Trigonal IrAuF6 from first principles

This crystal was modelled from RuAuF6 (R-3) by replacing Ru by Ir.

VASP relaxed the cell in PBEsol, with PBE PAW potentials (F, Ir, Au), a 520 eV cutoff, Gaussian smearing of 0.1 eV. A copy was also relaxed with the machine-learned potential MACE-MPA-0.

Computing times, on virtual CPUs of a shared Intel Xeon server
Method | k-points | One run
PBEsol (VASP) | 9×9×9 | not given
r2SCAN (GPAW) | 9×9×9 | 13 min on 8 CPUs
TM (VASP) | 9×9×9 | not given
MACE-MPA-0 | n/a | under 1 s on 1 CPU
One run is the wall time to compute the 8-atom cell from scratch, at fixed geometry with those k-points, plus any analysis of its bands, orbitals and charges, which differs between methods.

PBEsol often misses the gap of magnetic compounds like this one. The spins were started parallel, and another order may lie lower.

data_IrAuF6
_symmetry_space_group_name_H-M 'R-3'
_symmetry_Int_Tables_number 148
_cell_length_a 5.094
_cell_length_b 5.094
_cell_length_c 14.92
_cell_angle_alpha 90
_cell_angle_beta 90
_cell_angle_gamma 120
loop_
_atom_site_label
_atom_site_fract_x
_atom_site_fract_y
_atom_site_fract_z
F1 0.0158 0.3707 0.0908
Ir1 0 0 0.5
Au1 0 0 0

Ir has 6 F at 1.93 Å; Au has 6 F at 2.29 Å.

Property | PBEsol | MACE-MPA-0
Formation energy (eV/atom) | −1.174 | n/a
Spin moment per atom (μB) | 0.24 | n/a
Volume per atom (Å³) | 13.97 | 15.97

It has no band gap in PBEsol. Local-orbital LDA in the program SIESTA disagrees on the spin moment per atom, giving 0.00 μB. TASK in the program GPAW has no result, as it didn't converge within the allowed steps.

At 0 K, MACE-MPA-0 finds it unstable against strain.